Crystal record: KNa2SbSe3S (Cm)

This crystal was modelled from KLi2SbSe4 (I-42m) by replacing 25% of the Se by S in an ordered pattern, then replacing Li by Na.

How was it computed?
Structure relaxed by PBEsol in our DFT code. Also run on that structure: the hybrid HSE06 (VASP). Relaxed separately: the machine-learned potential PET-MAD-S 1.6.

Computing times, on virtual CPUs of a shared AMD EPYC server
Method | k-points | One run
PBEsol (our DFT code) | 5×5×5 | 60 s on 1 CPU
r2SCAN (our DFT code) | 5×5×5 | 51 s on 1 CPU
r2SCANh (VASP) | 3×3×3 | not given
HSE06 (VASP) | 3×3×3 | not given
PET-MAD-S 1.6 | n/a | under 1 s on 1 CPU
One run is the wall time to compute the 8-atom cell from scratch, at fixed geometry with those k-points, plus any analysis of its bands, orbitals and charges, which differs between methods.

An atom moved by 0.9 Å as the cell relaxed, so its bonds may not be those that it was built with. Spin-orbit coupling is left out of the properties listed below, though the crystal holds Sb. The formation energy's elemental references include the S8 molecule.

Where are the atoms?
Monoclinic, Cm (No. 8), with a = 8.030 Å, b = 10.872 Å, c = 6.341 Å, β = 128.9°
Na 4b (0.120, 0.2448, 0.499)
K 2a (0.963, 0, 0.993)
S 2a (0.100, 0, 0.608)
Se 4b (0.127, 0.3025, 0.002), 2a (0.480, 0, 0.401)
Sb 2a (0.463, 0, 0.996)

Sb has 1 S at 2.35 and 3 Se at 2.48 to 2.51 Å.

What does the calculation predict?
Property | PBEsol | HSE06 | PET-MAD-S 1.6
Band gap (eV) | 1.24 | 2.25 | n/a
Formation energy (eV/atom) | −0.774 | n/a | −0.970
Volume per atom (Å³) | 26.93 | n/a | 27.95
Bulk modulus (GPa) | 17 | n/a | 15
Harmonic-mean electron mass (m_e) | 0.658 | n/a | n/a

In PBEsol the gap is direct; the valence edge is mainly Se p; the conduction edge is mainly Se p and Sb s. Local-orbital PBEsol in the program CP2K has no result, as its relaxation didn't settle in 14 steps.

What is known of its stability?
At 0 K, PBEsol finds no imaginary vibration at the zone centre.